Relaxed structures: Sn5Ge3

In Sn5Ge3, every Ge atom was replaced by C or Si. Each began in the structure of Sn5Ge3, and the atoms and the lattice relaxed within its symmetry.

Sn5Ge3 (P-43m), relaxed in LDA (CP2K):
{"group": "P-43m", "cell": {"a": 6.122}, "sites": [["Ge", "3d", 0, 0, 0.5], ["Sn", "1b", 0.5, 0.5, 0.5], ["Sn", "4e", 0.243, 0.243, 0.243]]}

Sn5C3 (P-43m), relaxed in PBEsol (our DFT code):
{"group": "P-43m", "cell": {"a": 5.432}, "sites": [["C", "3d", 0, 0, 0.5], ["Sn", "1b", 0.5, 0.5, 0.5], ["Sn", "4e", 0.2225, 0.2225, 0.2225]]}

Sn5C3 (P-43m), relaxed in LDA (CP2K):
{"group": "P-43m", "cell": {"a": 5.342}, "sites": [["C", "3d", 0, 0, 0.5], ["Sn", "1b", 0.5, 0.5, 0.5], ["Sn", "4e", 0.2248, 0.2248, 0.2248]]}

Sn5Si3 (P-43m), relaxed in LDA (CP2K):
{"group": "P-43m", "cell": {"a": 6.038}, "sites": [["Si", "3d", 0, 0, 0.5], ["Sn", "1b", 0.5, 0.5, 0.5], ["Sn", "4e", 0.241, 0.241, 0.241]]}

Sn5Si3 (P-43m), held on the lattice of Sn5Ge3, relaxed in PBEsol (our DFT code):
{"group": "P-43m", "cell": {"a": 6.224}, "sites": [["Si", "3d", 0, 0, 0.5], ["Sn", "1b", 0.5, 0.5, 0.5], ["Sn", "4e", 0.2403, 0.2403, 0.2403]]}

Sn5Si3 (P-43m), held on the lattice of Sn5Ge3, relaxed in r2SCAN (our DFT code):
{"group": "P-43m", "cell": {"a": 6.243}, "sites": [["Si", "3d", 0, 0, 0.5], ["Sn", "1b", 0.5, 0.5, 0.5], ["Sn", "4e", 0.2405, 0.2405, 0.2405]]}

Sn5Si3 (P-43m), held on the lattice of Sn5Ge3, relaxed in LDA (CP2K):
{"group": "P-43m", "cell": {"a": 6.123}, "sites": [["Si", "3d", 0, 0, 0.5], ["Sn", "1b", 0.5, 0.5, 0.5], ["Sn", "4e", 0.2412, 0.2412, 0.2412]]}
